Relaxed structures: Ti2VCu3

In Ti2VCu3 at 6 GPa, every Cu atom was replaced by Co or Ir. Each began in the structure of Ti2VCu3, and the atoms and the lattice relaxed at 6 GPa within its symmetry.

Ti2VCo3 (P3m1), at 6 GPa, spin-polarized, relaxed in LDA:
{"group": "P3m1", "cell": {"a": 2.556, "c": 12.227}, "sites": [["Co", "1a", 0, 0, 0.5909], ["Co", "1a", 0, 0, 0.9225], ["Co", "1c", "2/3", "1/3", 0.0757], ["Ti", "1c", "2/3", "1/3", 0.4235], ["Ti", "1c", "2/3", "1/3", 0.7549], ["V", "1a", 0, 0, 0.2324]]}

Ti2VIr3 (P3m1), at 6 GPa, relaxed in LDA:
{"group": "P3m1", "cell": {"a": 2.722, "c": 12.817}, "sites": [["Ir", "1a", 0, 0, 0.5828], ["Ir", "1a", 0, 0, 0.9139], ["Ir", "1c", "2/3", "1/3", 0.0922], ["Ti", "1c", "2/3", "1/3", 0.4145], ["Ti", "1c", "2/3", "1/3", 0.7495], ["V", "1a", 0, 0, 0.2471]]}
